Relaxed structures: Cs2SnI6

In Cs2SnI6, every I atom was replaced by Cl or Br. Each began in the structure of Cs2SnI6, and the atoms and the lattice relaxed within its symmetry.

Cs2SnI6 (Fm-3m), relaxed in PBEsol (VASP):
{"group": "Fm-3m", "cell": {"a": 11.556}, "sites": [["Cs", "8c", 0.25, 0.25, 0.25], ["I", "24e", 0, 0, 0.2486], ["Sn", "4a", 0, 0, 0]]}

Cs2SnI6 (Fm-3m), relaxed in revPBE (our DFT code):
{"group": "Fm-3m", "cell": {"a": 12.625}, "sites": [["Cs", "8c", 0.25, 0.25, 0.25], ["I", "24e", 0, 0, 0.2323], ["Sn", "4a", 0, 0, 0]]}

Cs2SnI6 (Fm-3m), relaxed in r2SCAN+SOC (our DFT code):
{"group": "Fm-3m", "cell": {"a": 11.848}, "sites": [["Cs", "8c", 0.25, 0.25, 0.25], ["I", "24e", 0, 0, 0.2443], ["Sn", "4a", 0, 0, 0]]}

Cs2SnI6 (Fm-3m), relaxed in PBE (SIESTA):
{"group": "Fm-3m", "cell": {"a": 11.909}, "sites": [["Cs", "8c", 0.25, 0.25, 0.25], ["I", "24e", 0, 0, 0.2465], ["Sn", "4a", 0, 0, 0]]}

Cs2SnCl6 (Fm-3m), relaxed in r2SCAN+SOC (our DFT code):
{"group": "Fm-3m", "cell": {"a": 10.482}, "sites": [["Cl", "24e", 0, 0, 0.2342], ["Cs", "8c", 0.25, 0.25, 0.25], ["Sn", "4a", 0, 0, 0]]}

Cs2SnCl6 (Fm-3m), relaxed in PBE (SIESTA):
{"group": "Fm-3m", "cell": {"a": 10.646}, "sites": [["Cl", "24e", 0, 0, 0.2354], ["Cs", "8c", 0.25, 0.25, 0.25], ["Sn", "4a", 0, 0, 0]]}

Cs2SnBr6 (Fm-3m), relaxed in PBEsol (VASP):
{"group": "Fm-3m", "cell": {"a": 10.807}, "sites": [["Br", "24e", 0, 0, 0.2428], ["Cs", "8c", 0.25, 0.25, 0.25], ["Sn", "4a", 0, 0, 0]]}

Cs2SnBr6 (Fm-3m), relaxed in revPBE (our DFT code):
{"group": "Fm-3m", "cell": {"a": 11.78}, "sites": [["Br", "24e", 0, 0, 0.2271], ["Cs", "8c", 0.25, 0.25, 0.25], ["Sn", "4a", 0, 0, 0]]}

Cs2SnBr6 (Fm-3m), relaxed in r2SCAN+SOC (our DFT code):
{"group": "Fm-3m", "cell": {"a": 10.985}, "sites": [["Br", "24e", 0, 0, 0.2395], ["Cs", "8c", 0.25, 0.25, 0.25], ["Sn", "4a", 0, 0, 0]]}

Cs2SnBr6 (Fm-3m), relaxed in PBE (SIESTA):
{"group": "Fm-3m", "cell": {"a": 11.137}, "sites": [["Br", "24e", 0, 0, 0.2406], ["Cs", "8c", 0.25, 0.25, 0.25], ["Sn", "4a", 0, 0, 0]]}

Cs2SnBr6 (Fm-3m), held on the lattice of Cs2SnI6, relaxed in PBEsol (VASP):
{"group": "Fm-3m", "cell": {"a": 11.556}, "sites": [["Br", "24e", 0, 0, 0.2279], ["Cs", "8c", 0.25, 0.25, 0.25], ["Sn", "4a", 0, 0, 0]]}

Cs2SnBr6 (Fm-3m), held on the lattice of Cs2SnI6, relaxed in r2SCAN+SOC (our DFT code):
{"group": "Fm-3m", "cell": {"a": 11.851}, "sites": [["Br", "24e", 0, 0, 0.2231], ["Cs", "8c", 0.25, 0.25, 0.25], ["Sn", "4a", 0, 0, 0]]}

Cs2SnBr6 (Fm-3m), held on the lattice of Cs2SnI6, relaxed in PBE (SIESTA):
{"group": "Fm-3m", "cell": {"a": 11.912}, "sites": [["Br", "24e", 0, 0, 0.2263], ["Cs", "8c", 0.25, 0.25, 0.25], ["Sn", "4a", 0, 0, 0]]}
